MgHg3Se4 (Pc)

MgHg3Se4 was built from MgHg3Se4 (I-42m) by rearranging the Mg and Hg atoms into a pattern of space group Pc.

Method
We optimised the atoms and lattice with plane-wave r2SCAN in VASP, keeping the symmetry. We then ran G0W0@HSE06 (VASP) on the result.

Computing times, on virtual CPUs of a shared AMD EPYC server
Method | k-points | One run
r2SCAN (VASP) | 4×4×3 | not given
r2SCAN (GPAW) | 4×4×3 | 24 min on 8 CPUs
SCAN (VASP) | 4×4×3 | not given
TM (VASP) | 4×4×3 | not given
ωB97X (VASP) | 2×2×2 | not given
HSE06 (VASP) | 2×2×2 | not given
G0W0@HSE06 (VASP) | 2×2×1 | not given
One run is the wall time to compute the 16-atom cell from scratch, at fixed geometry with those k-points, plus any analysis of its bands, orbitals and charges, which differs between methods.

The G0W0@HSE06 gap is rough, as its basis and k-mesh aren't fully converged. Spin-orbit coupling is left out of the properties listed below, though the crystal holds Hg.

Structure
data_MgHg3Se4
_symmetry_space_group_name_H-M 'Pc'
_symmetry_Int_Tables_number 7
_cell_length_a 7.5
_cell_length_b 8.66
_cell_length_c 7.518
_cell_angle_alpha 90
_cell_angle_beta 109.57
_cell_angle_gamma 90
loop_
_atom_site_label
_atom_site_fract_x
_atom_site_fract_y
_atom_site_fract_z
Mg1 0.0028 0.1244 0.5022
Hg1 0.4983 0.3724 0.4984
Se1 0.1184 0.1151 0.8667
Se2 0.6229 0.6256 0.3752
Se3 0.6374 0.1253 0.3773
Se4 0.1202 0.3695 0.3795
Hg2 0.4978 0.1219 0.0001
Hg3 0.0022 0.3702 0.0006

Stability
At 0 K, the machine-learned potential SevenNet-l3i5 finds no imaginary vibration at the zone centre.

Properties
Property | Method and value
Band gap (eV) | r2SCAN gives 0.13, G0W0@HSE06 gives 0.53
Formation energy (eV/atom) | r2SCAN gives −0.536
Volume per atom (Å³) | r2SCAN gives 28.76

The r2SCAN gap is so narrow that the bands may be crossed or inverted. In GPAW, r2SCAN gives a band gap of 0.23 eV. ωB97X typically makes a semiconductor's gap 4.2 eV too wide. The hybrid ωB97X in the program VASP disagrees on the band gap, giving 4.62 eV. evGW0@r2SCAN in the program VASP has no result, as it needs a gap in the underlying bands, and they have none.